Relaxed structures: Sn3Si4

One point defect at a time was put into Sn3Si4: Si vacancy (site 2 of 4); Sn vacancy (site 3 of 3). The perfect cell has 42 atoms. Its lattice was held, and the atoms relaxed.

Sn3Si4 (C2/m), relaxed in r2SCAN:
{"group": "C2/m", "cell": {"a": 7.27, "b": 4.197, "c": 24.129, "beta": 95.76}, "sites": [["Si", "4i", 0.0534, 0, 0.1603], ["Si", "4i", 0.0859, 0, 0.2578], ["Si", "4i", 0.162, 0.5, 0.986], ["Si", "4i", 0.1989, 0, 0.5964], ["Sn", "4i", 0.0198, 0.5, 0.5591], ["Sn", "4i", 0.1257, 0.5, 0.8772], ["Sn", "4i", 0.235, 0, 0.7048]]}

Sn3Si4 (C2/m), relaxed in PBEsol:
{"group": "C2/m", "cell": {"a": 7.247, "b": 4.184, "c": 24.043, "beta": 95.77}, "sites": [["Si", "4i", 0.0534, 0, 0.1601], ["Si", "4i", 0.0859, 0, 0.2578], ["Si", "4i", 0.1621, 0.5, 0.9862], ["Si", "4i", 0.1989, 0, 0.5965], ["Sn", "4i", 0.0198, 0.5, 0.559], ["Sn", "4i", 0.1258, 0.5, 0.8774], ["Sn", "4i", 0.235, 0, 0.7048]]}

A neutral Si vacancy (site 2 of 4) in Sn3Si4 (C2/m), 42-atom cell, relaxed in r2SCAN:
41
Lattice="0 7.2697 0 6.2958 -3.6349 0 -2.0986 -1.2116 -24.0066" pbc="T T T"
Si 4.153 -2.485 -23.562
Si 2.078 1.199 -23.607
Si -0.075 4.839 -23.562
Sn 2.109 1.218 -20.979
Sn 4.122 -2.579 -20.898
Sn -0.173 4.859 -20.898
Si 2.021 -1.235 -20.134
Si -0.059 2.368 -20.134
Si 4.055 2.341 -19.586
Si 2.11 -1.145 -17.814
Si 0.063 2.4 -17.814
Sn 4.29 0.303 -17.157
Sn 2.407 3.563 -17.157
Sn -0.203 -0.117 -16.989
Si 4.265 0.079 -14.488
Si 2.201 3.654 -14.488
Si 0.061 0.035 -14.383
Sn 4.255 -2.363 -13.536
Sn 2.182 1.26 -13.518
Sn 0.081 4.866 -13.536
Sn 4.219 -2.392 -10.657
Sn 0.038 4.85 -10.657
Sn 2.126 1.227 -10.645
Si 4.23 2.442 -9.753
Si 2.12 -1.196 -9.728
Si 0.024 2.434 -9.728
Sn 2.098 -1.208 -7.106
Sn 0.003 2.421 -7.106
Sn 4.204 2.427 -7.124
Si -0.002 -0.001 -6.177
Si 4.197 0.004 -6.195
Si 2.102 3.633 -6.195
Si -0.021 -0.012 -3.815
Si 4.18 -0.007 -3.836
Si 2.084 3.623 -3.836
Sn 4.17 -2.427 -2.905
Sn 2.081 1.202 -2.908
Sn -0.017 4.824 -2.905
Si 2.058 1.188 -0.27
Si 6.257 1.178 -0.267
Si 4.148 4.83 -0.267

A neutral Si vacancy (site 2 of 4) in Sn3Si4 (C2/m), 42-atom cell, relaxed in PBEsol:
41
Lattice="0 7.2466 0 6.2758 -3.6233 0 -2.0919 -1.2078 -23.9209" pbc="T T T"
Si 4.18 -2.463 -23.465
Si 2.126 1.228 -23.469
Si -0.043 4.851 -23.465
Sn 4.178 -2.618 -20.807
Sn 2.266 1.308 -20.813
Sn -0.178 4.927 -20.807
Si 2.087 -1.206 -20.093
Si -0.001 2.41 -20.093
Si 4.18 2.413 -19.1
Si 2.092 -1.202 -17.779
Si 0.005 2.413 -17.779
Sn -0.224 -0.129 -17.095
Sn 4.191 0.258 -17.102
Sn 2.319 3.5 -17.102
Si -0.029 -0.017 -14.455
Si 4.188 0.042 -14.46
Si 2.13 3.606 -14.46
Sn 4.187 -2.396 -13.525
Sn 2.083 1.203 -13.525
Sn 0.018 4.824 -13.525
Sn 4.184 -2.402 -10.653
Sn 2.085 1.204 -10.652
Sn 0.012 4.825 -10.653
Si 2.092 -1.206 -9.714
Si 0.001 2.414 -9.714
Si 4.187 2.417 -9.744
Sn 2.09 -1.205 -7.095
Sn 0.001 2.412 -7.095
Sn 4.188 2.418 -7.115
Si -0.002 -0.001 -6.153
Si 4.184 0.004 -6.174
Si 2.095 3.622 -6.174
Si -0.003 -0.002 -3.789
Si 4.182 0.001 -3.816
Si 2.092 3.621 -3.816
Sn 4.172 -2.41 -2.871
Sn 2.098 1.211 -2.871
Sn -0.001 4.818 -2.871
Si 4.171 -2.412 -0.233
Si 2.097 1.211 -0.232
Si -0.003 4.818 -0.233

A neutral Sn vacancy (site 3 of 3) in Sn3Si4 (C2/m), 42-atom cell, relaxed in r2SCAN:
41
Lattice="0 7.2697 0 6.2958 -3.6349 0 -2.0986 -1.2116 -24.0066" pbc="T T T"
Si 4.189 -2.428 -23.608
Si 2.094 1.211 -23.591
Si -0.003 4.843 -23.591
Sn 2.095 1.225 -20.965
Sn 0.01 4.837 -20.965
Si 2.364 -1.348 -20.282
Si -0.281 2.261 -20.278
Si 4.212 2.721 -20.282
Si 2.124 -1.219 -17.953
Si -0.017 2.413 -17.951
Si 4.203 2.449 -17.953
Sn 0.002 0.004 -16.987
Sn 4.202 0 -16.987
Sn 2.105 3.639 -16.992
Si 0.012 -0.004 -14.366
Si 4.199 0.012 -14.366
Si 2.092 3.631 -14.369
Sn 4.199 -2.422 -13.475
Sn 2.101 1.214 -13.447
Sn 0.003 4.847 -13.447
Sn 4.199 -2.422 -10.605
Sn 2.099 1.213 -10.589
Sn 0.002 4.846 -10.589
Si 2.102 -1.213 -9.684
Si -0.002 2.422 -9.68
Si 4.198 2.427 -9.684
Sn 2.099 -1.213 -7.067
Sn -0.001 2.423 -7.061
Sn 4.197 2.424 -7.067
Si 0 -0.004 -6.148
Si 4.194 0.002 -6.148
Si 2.1 3.636 -6.148
Si -0.002 -0.005 -3.793
Si 4.192 0.001 -3.793
Si 2.098 3.634 -3.793
Sn 4.206 -2.418 -2.883
Sn 2.084 1.217 -2.878
Sn -0.003 4.831 -2.878
Si 4.198 -2.423 -0.247
Si 2.087 1.212 -0.241
Si -0.005 4.836 -0.241

A neutral Sn vacancy (site 3 of 3) in Sn3Si4 (C2/m), 42-atom cell, relaxed in PBEsol:
41
Lattice="0 7.2466 0 6.2758 -3.6233 0 -2.0919 -1.2078 -23.9209" pbc="T T T"
Si 2.085 1.204 -23.469
Si -0.007 4.826 -23.469
Si 4.173 -2.422 -23.333
Sn 2.095 1.213 -20.844
Sn 0.005 4.831 -20.844
Si 4.191 -4.363 -20.309
Si 2.501 -1.435 -20.309
Si -0.398 2.186 -20.298
Si 2.131 -1.223 -17.977
Si -0.026 2.4 -17.969
Si 4.19 2.457 -17.977
Sn 0.01 -0.001 -16.986
Sn 4.188 0.009 -16.986
Sn 2.095 3.625 -16.985
Si 0.017 -0.009 -14.362
Si 4.185 0.019 -14.362
Si 2.08 3.616 -14.361
Sn 4.187 -2.414 -13.47
Sn 2.093 1.209 -13.423
Sn 0.002 4.831 -13.423
Sn 4.186 -2.414 -10.594
Sn 2.091 1.209 -10.566
Sn 0.001 4.83 -10.566
Si 2.097 -1.21 -9.652
Si 4.184 2.421 -9.652
Si -0.004 2.413 -9.643
Sn 2.093 -1.209 -7.035
Sn -0.002 2.414 -7.022
Sn 4.183 2.417 -7.035
Si 0 -0.007 -6.096
Si 4.178 0.003 -6.096
Si 2.095 3.625 -6.097
Si -0.003 -0.012 -3.739
Si 4.172 0.003 -3.739
Si 2.095 3.625 -3.739
Sn 4.198 -2.408 -2.808
Sn 2.069 1.216 -2.805
Sn -0.004 4.807 -2.805
Si 4.185 -2.415 -0.172
Si 2.074 1.209 -0.167
Si -0.008 4.815 -0.167
